Computed properties of Zn4Cd4S4Se3Te (Pm)

Zn4Cd4S4Se3Te was built from Cd8S4Se3Te (Pm; itself made from CdS by substitution) by replacing 50% of the Cd by Zn in an ordered pattern.

We optimised the atoms and lattice with plane-wave PBE in our DFT code, keeping the symmetry. We then ran the hybrid HSE06+D3(BJ) (VASP) on the result. For comparison we relaxed it with the machine-learned potential PET-OMAD-S.

Computing times, on virtual CPUs of a shared Intel Xeon (Granite Rapids) server
Method | k-points | One run
PBE (our DFT code) | 4×6×2 | 3.6 min on 2 CPUs
r2SCAN+D4 (our DFT code) | 4×6×2 | 3 min on 2 CPUs
HSE06+D3(BJ) (VASP) | 2×4×1 | not given
PET-OMAD-S | n/a | under 1 s on 1 CPU
One run is the wall time to compute the 16-atom cell from scratch, at fixed geometry with those k-points, plus any analysis of its bands, orbitals and charges, which differs between methods.

Spin-orbit coupling is left out of the properties listed below, though the crystal holds Te. The formation energy's elemental references include the S8 molecule.

The crystal is monoclinic (Pm). Its primitive cell in POSCAR format:
Zn4Cd4S4Se3Te
1.0
-1.2123 0 -7.1251
0 4.1455 0
13.7421 0 -0.0812
S Se Zn Cd Te
4 3 4 4 1
Direct
0.1994 0 0.5667
0.9182 0.5 0.3138
0.9485 0 0.8072
0.6689 0.5 0.557
0.418 0.5 0.8002
0.7131 0 0.071
0.4607 0 0.3273
0.9864 0 0.9816
0.5008 0 0.5107
0.2387 0 0.7429
0.7629 0 0.2576
0.754 0.5 0.7442
0.2449 0.5 0.2635
0.5159 0.5 0.9956
0.9976 0.5 0.5033
0.1722 0.5 0.0573

At 0 K, PET-OMAD-S finds no imaginary vibration in a supercell of 32 atoms. Its PBE energy of mixing from Cd8S4Se3Te and Zn8S4Se3Te in the Pm structure is +16 meV/atom.

Property | Method and value
Band gap (eV) | PBE gives 0.42, HSE06+D3(BJ) gives 1.37
Formation energy (eV/atom) | PBE gives −0.639, PET-OMAD-S gives −0.609
Volume per atom (Å³) | PBE gives 25.39, PET-OMAD-S gives 24.11
Bulk modulus (GPa) | PET-OMAD-S gives 59
Harmonic-mean electron mass (m_e) | PBE gives 0.091

In PBE the gap is direct; the valence edge is mainly Te p and Se p.